Relaxed structures: Ag2Ni3Sn2

Biaxial strain was applied to Ag2Ni3Sn2 in the (010) plane. Positive strain is tensile. Indices refer to the conventional cell of the ordered crystal (Cm). The atoms and the rest of the lattice relaxed, so that the only stress is the imposed one.

Ag2Ni3Sn2 (Cm), -1.5% biaxial strain in the (010) plane, relaxed in PBEsol (VASP):
{"group": "Cm", "cell": {"a": 11.769, "b": 4.085, "c": 5.075, "beta": 113.0}, "sites": [["Ag", "2a", 0.0529, 0.5, 0.309], ["Ag", "2a", 0.3443, 0.5, 0.2212], ["Ni", "2a", 0.0035, 0, 0.9706], ["Ni", "2a", 0.2058, 0, 0.3382], ["Ni", "2a", 0.282, 0.5, 0.6639], ["Sn", "2a", 0.1823, 0, 0.8166], ["Sn", "2a", 0.4291, 0, 0.6805]]}

Ag2Ni3Sn2 (Cm), -3% biaxial strain in the (010) plane, relaxed in PBEsol (VASP):
{"group": "Cm", "cell": {"a": 11.59, "b": 4.156, "c": 4.998, "beta": 113.0}, "sites": [["Ag", "2a", 0.0527, 0.5, 0.3012], ["Ag", "2a", 0.3445, 0.5, 0.2265], ["Ni", "2a", 0.0016, 0, 0.9665], ["Ni", "2a", 0.2057, 0, 0.3399], ["Ni", "2a", 0.2807, 0.5, 0.6664], ["Sn", "2a", 0.1838, 0, 0.8187], ["Sn", "2a", 0.431, 0, 0.6807]]}

Ag2Ni3Sn2 (Cm), -4.5% biaxial strain in the (010) plane, relaxed in PBEsol (VASP):
{"group": "Cm", "cell": {"a": 11.411, "b": 4.229, "c": 4.92, "beta": 113.0}, "sites": [["Ag", "2a", 0.0524, 0.5, 0.2911], ["Ag", "2a", 0.3456, 0.5, 0.2339], ["Ni", "2a", 0.2048, 0, 0.3428], ["Ni", "2a", 0.2781, 0.5, 0.6695], ["Ni", "2a", 0.4993, 0.5, 0.9603], ["Sn", "2a", 0.1866, 0, 0.8245], ["Sn", "2a", 0.4332, 0, 0.6778]]}

Ag2Ni3Sn2 (Cm), -4.5% biaxial strain in the (010) plane, other dimensions held, relaxed in PBEsol (VASP):
{"group": "Cm", "cell": {"a": 11.411, "b": 4.009, "c": 4.92, "beta": 113.0}, "sites": [["Ag", "2a", 0.0517, 0.5, 0.3086], ["Ag", "2a", 0.3445, 0.5, 0.2245], ["Ni", "2a", 0.0027, 0, 0.9735], ["Ni", "2a", 0.2076, 0, 0.3349], ["Ni", "2a", 0.2812, 0.5, 0.6656], ["Sn", "2a", 0.1803, 0, 0.8107], ["Sn", "2a", 0.432, 0, 0.6822]]}
